Relaxed structures: BeZn3Te4

In BeZn3Te4, every Te atom was replaced by S or Se. Each began in the structure of BeZn3Te4, and the atoms and the lattice relaxed within its symmetry.

BeZn3Te4 (P3m1), relaxed in PBEsol+D3(BJ) (GPAW):
{"group": "P3m1", "cell": {"a": 4.139, "c": 13.699}, "sites": [["Be", "1b", "1/3", "2/3", 0.4995], ["Te", "1b", "1/3", "2/3", 0.1896], ["Te", "1b", "1/3", "2/3", 0.6759], ["Te", "1c", "2/3", "1/3", 0.4474], ["Te", "1c", "2/3", "1/3", 0.933], ["Zn", "1b", "1/3", "2/3", 0.0013], ["Zn", "1c", "2/3", "1/3", 0.2584], ["Zn", "1c", "2/3", "1/3", 0.7449]]}

BeZn3S4 (P3m1), relaxed in PBEsol+D3(BJ) (GPAW):
{"group": "P3m1", "cell": {"a": 3.657, "c": 12.097}, "sites": [["Be", "1b", "1/3", "2/3", 0.5005], ["S", "1b", "1/3", "2/3", 0.1902], ["S", "1b", "1/3", "2/3", 0.6728], ["S", "1c", "2/3", "1/3", 0.4502], ["S", "1c", "2/3", "1/3", 0.9316], ["Zn", "1b", "1/3", "2/3", 0.0013], ["Zn", "1c", "2/3", "1/3", 0.2605], ["Zn", "1c", "2/3", "1/3", 0.7428]]}

BeZn3Se4 (P3m1), relaxed in PBEsol (VASP):
{"group": "P3m1", "cell": {"a": 3.891, "c": 12.849}, "sites": [["Be", "1b", "1/3", "2/3", 0.5005], ["Se", "1b", "1/3", "2/3", 0.1902], ["Se", "1b", "1/3", "2/3", 0.6739], ["Se", "1c", "2/3", "1/3", 0.4495], ["Se", "1c", "2/3", "1/3", 0.9322], ["Zn", "1b", "1/3", "2/3", 0.001], ["Zn", "1c", "2/3", "1/3", 0.2596], ["Zn", "1c", "2/3", "1/3", 0.7431]]}

BeZn3Se4 (P3m1), relaxed in PBEsol+D3(BJ) (GPAW):
{"group": "P3m1", "cell": {"a": 3.846, "c": 12.728}, "sites": [["Be", "1b", "1/3", "2/3", 0.5], ["Se", "1b", "1/3", "2/3", 0.1901], ["Se", "1b", "1/3", "2/3", 0.6738], ["Se", "1c", "2/3", "1/3", 0.4495], ["Se", "1c", "2/3", "1/3", 0.9321], ["Zn", "1b", "1/3", "2/3", 0.0013], ["Zn", "1c", "2/3", "1/3", 0.2599], ["Zn", "1c", "2/3", "1/3", 0.7435]]}
